Relaxed structures: Cd2P2O7

One point defect at a time was put into Cd2P2O7: O vacancy (site 1 of 3); P vacancy. The perfect cell has 33 atoms. Its lattice was held, and the atoms relaxed.

Cd2P2O7 (C2/m), relaxed in PBE+D3(BJ) (CP2K):
{"group": "C2/m", "cell": {"a": 6.914, "b": 8.988, "c": 4.61, "beta": 101.36}, "sites": [["Cd", "4g", 0, 0.3049, 0], ["O", "2c", 0, 0, 0.5], ["O", "4i", 0.136, 0.5, 0.2937], ["O", "8j", 0.2265, 0.1432, 0.2351], ["P", "4i", 0.214, 0, 0.4133]]}

A neutral O vacancy (site 1 of 3) in Cd2P2O7 (C2/m), 33-atom cell, relaxed in PBE (VASP):
32
Lattice="-5.8236 0 -4.7657 -4.5496 -4.5224 4.4234 -4.5496 4.5224 4.4234" pbc="T T T"
P -4.692 0 -2.699
O -6.326 0 -2.345
P -7.903 0 -2.129
O -8.244 -1.285 -1.342
O -8.244 1.285 -1.342
Cd -10.376 -1.763 -0.312
Cd -10.376 1.763 -0.312
Cd -6.951 -2.777 -0.24
Cd -6.951 2.777 -0.24
O -9.067 -3.238 0.826
O -5.587 -1.275 0.835
O -5.587 1.275 0.835
O -9.067 3.238 0.826
O -9.779 0 1.063
O -2.762 0 1.25
P -5.88 0 1.658
O -7.455 0 1.953
P -9.004 0 2.386
O -12.104 0 2.789
O -5.179 0 3.018
O -9.264 -1.279 3.204
O -9.264 1.279 3.204
O -5.888 -3.238 3.292
O -5.888 3.238 3.292
Cd -8.012 -2.83 4.258
Cd -8.012 2.83 4.258
O -6.75 -1.285 5.403
O -6.75 1.285 5.403
O -10.886 0 5.577
P -7.011 0 6.205
O -8.58 0 6.584
P -10.136 0 6.914

A neutral O vacancy (site 1 of 3) in Cd2P2O7 (C2/m), 33-atom cell, relaxed in PBE+D3(BJ) (CP2K):
32
Lattice="-5.8368 0 -4.7361 -4.5278 -4.4942 4.3567 -4.5278 4.4942 4.3567" pbc="T T T"
P -4.674 0 -2.638
O -6.3 0 -2.186
P -7.901 0 -2.12
O -8.279 -1.291 -1.356
O -8.279 1.291 -1.356
Cd -6.944 -2.734 -0.276
Cd -10.373 -1.78 -0.342
Cd -10.373 1.78 -0.342
Cd -6.944 2.734 -0.276
O -9.056 -3.207 0.821
O -5.55 -1.278 0.805
O -5.55 1.278 0.805
O -9.056 3.207 0.821
O -9.787 0 1.01
O -2.669 0 1.197
P -5.855 0 1.621
O -7.447 0 1.864
P -8.997 0 2.324
O -12.128 0 2.729
O -5.169 0 2.985
O -9.252 -1.278 3.143
O -9.252 1.278 3.143
O -5.869 -3.206 3.204
O -5.869 3.206 3.204
Cd -7.981 -2.82 4.158
Cd -7.981 2.82 4.158
O -6.699 -1.292 5.302
O -6.699 1.292 5.302
O -10.9 0 5.446
P -6.973 0 6.091
O -8.566 0 6.384
P -10.11 0 6.762
